Tetragonal TiZrGe from first principles

This crystal was derived from TiVGe (I4/mmm) by replacing V by Zr.

Structure relaxed by r2SCAN in our DFT code. Relaxed separately: PBEsol (our DFT code).

Computing times, on virtual CPUs of a shared AMD EPYC server
Method | k-points | One run
r2SCAN (our DFT code) | 10×10×10 | 95 s on 1 CPU
PBEsol (our DFT code) | 10×10×10 | 33 s on 1 CPU
r2SCAN+SOC (our DFT code) | 10×10×10 | 91 s on 2 CPUs
r2SCAN-L (VASP) | 10×10×10 | not given
HSE06 (our DFT code) | 8×8×8 | 57 s on 8 CPUs
HSE12+SOC (our DFT code) | 8×8×8 | 4.6 min on 16 CPUs
PBEsol+DMFT (w2dynamics) | 10×10×10 | not given
One run is the wall time to compute the 6-atom cell from scratch, at fixed geometry with those k-points, plus any analysis of its bands, orbitals and charges, which differs between methods. DMFT's k-points and times are for primitive cells, which can have fewer atoms, and one run covers its bands and all the iterations of its loop.

The plasma energy is the unscreened one, from the bands' slopes on the Fermi surface, which was sampled on a fine grid of its own, and not on the k-mesh. It is not the plasmon's energy, which is shifted by transitions between bands. Among metals that have been measured, Drude fits to optical data mostly come within 10% of such values for simple and noble metals. They are up to about 40% lower for transition metals and their compounds, and lower still for strongly correlated ones. The mean over directions is a root mean square. The product ρλ of resistivity and mean free path follows from the Fermi surface alone, which was sampled on a fine grid of its own, and not on the k-mesh. It assumes one mean free path λ for all electrons, and gives neither ρ nor λ by itself. The smaller it is, the less resistivity a thin film's or wire's surfaces add. As a guide to real films it is rough: among metals that have been measured, fits to resistivity against thickness match it for some, and are larger for most, at times tenfold. The mean over directions is a harmonic one, and can be far from the value in any one direction: here the values in the basal plane and along c differ by a factor of up to 1.7.

The crystal is tetragonal, I4/mmm (No. 139), with a = 3.853 Å, c = 14.791 Å. Its sites are Ti 4e (0, 0, 0.1782); Zr 4c (0, 1/2, 0); Ge 4e (0, 0, 0.3536).

Property | r2SCAN | PBEsol
Formation energy (eV/atom) | −0.517 | −0.541
Volume per atom (Å³) | 18.30 | 17.81
Drude plasma energy (mean over directions), in eV | 4.08 | 4.09
Resistivity times mean free path, ρλ (mean over directions), in 10⁻¹⁶ Ω m² | 13.8 | 13.8

It has no band gap in r2SCAN, and the states at the Fermi level are mainly Ti d and Zr d. It has none in HSE06 or HSE12+SOC either. Dynamical mean-field theory (PBEsol+DMFT in w2dynamics; U = 3.7 eV and J = 0.57 eV on Ti d) describes the paramagnet at 600 K. Such results depend on U and J. The paramagnet is a Fermi liquid. It has a mass enhancement of 1.1 and no large unscreened d moment.

At 0 K, PBEsol finds an imaginary vibration in a supercell of 384 atoms, which may only come from too few k-points.